Relaxed structures: HfZrTe2Se2

Biaxial strain was applied to a sheet of HfZrTe2Se2 in its plane. Positive strain is tensile. Only the atoms relaxed in the strained cells.

A sheet of HfZrTe2Se2, relaxed in PBE (VASP):
6
Lattice="0 -6.6715 0 3.8704 0 0 0 0 16.4379" pbc="T T F"
Te 1.935 -5.567 6.517
Te 0 -2.219 6.518
Hf 0 -6.667 8.398
Zr 1.935 -3.337 8.415
Se 0 -4.48 9.91
Se 1.935 -1.081 9.881

A sheet of HfZrTe2Se2, relaxed in WC (SIESTA):
6
Lattice="0 -6.6088 0 3.8342 0 0 0 0 16.4379" pbc="T T F"
Te 1.917 -5.516 6.52
Te 0 -2.197 6.519
Hf 0 -6.604 8.396
Zr 1.917 -3.305 8.412
Se 0 -4.437 9.91
Se 1.917 -1.072 9.882

A sheet of HfZrTe2Se2, -0.8% biaxial strain in its plane, relaxed in PBE (VASP):
6
Lattice="0 -6.6172 0 3.8393 0 0 0 0 16.4379" pbc="T T F"
Te 1.92 -5.523 6.505
Te 0 -2.2 6.504
Hf 0 -6.612 8.398
Zr 1.92 -3.31 8.412
Se 0 -4.441 9.923
Se 1.92 -1.074 9.896

A sheet of HfZrTe2Se2, -0.8% biaxial strain in its plane, relaxed in WC (SIESTA):
6
Lattice="0 -6.5559 0 3.8037 0 0 0 0 16.4379" pbc="T T F"
Te 1.902 -5.473 6.507
Te 0 -2.179 6.505
Hf 0 -6.551 8.397
Zr 1.902 -3.279 8.409
Se 0 -4.4 9.924
Se 1.902 -1.064 9.897

A sheet of HfZrTe2Se2, +0.8% biaxial strain in its plane, relaxed in PBE (VASP):
6
Lattice="0 -6.724 0 3.9013 0 0 0 0 16.4379" pbc="T T F"
Te 1.951 -5.609 6.529
Te 0 -2.238 6.532
Hf 0 -6.719 8.397
Zr 1.951 -3.362 8.419
Se 0 -4.518 9.896
Se 1.951 -1.088 9.866

A sheet of HfZrTe2Se2, +0.8% biaxial strain in its plane, relaxed in WC (SIESTA):
6
Lattice="0 -6.6617 0 3.8651 0 0 0 0 16.4379" pbc="T T F"
Te 1.933 -5.561 6.532
Te 0 -2.215 6.532
Hf 0 -6.655 8.396
Zr 1.933 -3.33 8.413
Se 0 -4.474 9.896
Se 1.933 -1.08 9.868

A sheet of HfZrTe2Se2, +1.6% biaxial strain in its plane, relaxed in PBE (VASP):
6
Lattice="0 -6.7773 0 3.9322 0 0 0 0 16.4379" pbc="T T F"
Te 1.966 -5.652 6.545
Te 0 -2.26 6.552
Hf 0 -6.775 8.392
Zr 1.966 -3.391 8.423
Se 1.966 -1.091 9.847
Se 0 -4.551 9.881

A sheet of HfZrTe2Se2, +1.6% biaxial strain in its plane, relaxed in WC (SIESTA):
6
Lattice="0 -6.7145 0 3.8957 0 0 0 0 16.4379" pbc="T T F"
Te 1.948 -5.6 6.543
Te 0 -2.238 6.549
Hf 0 -6.71 8.392
Zr 1.948 -3.357 8.421
Se 0 -4.513 9.884
Se 1.948 -1.083 9.85
